GaAl5N5As (R3)

This crystal was modelled from GaAl5N5P (R3; itself made from AlN by substitution) by replacing P by As.

We optimised the atoms and lattice with plane-wave r2SCAN in VASP, keeping the symmetry. We then ran the hybrid HSE06 (VASP) on the result. For comparison we relaxed it with PBEsol (VASP).

Computing times, on virtual CPUs of a shared Intel Xeon server
Method | k-points | One run
r2SCAN (VASP) | 5×5×5 | not given
PBEsol (VASP) | 5×5×5 | not given
r2SCAN+D3(BJ) (GPAW) | 5×5×5 | 7.5 min on 2 CPUs
HSE06 (VASP) | 3×3×3 | not given
One run is the wall time to compute the 12-atom cell from scratch, at fixed geometry with those k-points, plus any analysis of its bands, orbitals and charges, which differs between methods.

The thermal expansion is from quasi-harmonic theory to first order, for the perfect crystal. Against 74 measured crystals, r2SCAN's mean coefficient was typically 10% off, and one time in ten 30% or more. PBEsol's was no worse, at 9% and 21%. The phonons were computed in supercells, with k-meshes of their own. The learned potential's expansion is only a rough guide: typically 10% off PBEsol's, and at times a third or more.

The crystal is trigonal (R3). Its primitive cell in POSCAR format:
GaAl5N5As
1.0
2.8268 1.632 5.276
-2.8268 1.632 5.276
0 -3.2641 5.276
N Al As Ga
5 5 1 1
Direct
0.7963 0.4617 0.1171
0.9674 0.9674 0.9674
0.4617 0.1171 0.7963
0.6218 0.6218 0.6218
0.1171 0.7963 0.4617
0.1519 0.1519 0.1519
0.9469 0.7213 0.3465
0.7213 0.3465 0.9469
0.4937 0.4937 0.4937
0.3465 0.9469 0.7213
0.2958 0.2958 0.2958
0.8396 0.8396 0.8396

At 0 K, r2SCAN finds no imaginary vibration at the zone centre.

Property | r2SCAN | HSE06 | PBEsol
Band gap (eV) | 2.26 | 2.82 | 1.68
Formation energy (eV/atom) | −1.114 | n/a | −0.981
Volume per atom (Å³) | 12.17 | n/a | 12.19
Mean linear thermal expansion coefficient at 300 K (10⁻⁶/K) | 3.80 | n/a | 3.88

In r2SCAN the gap is direct; the valence edge is mainly N p and As p; the conduction edge is mainly N s and Ga s.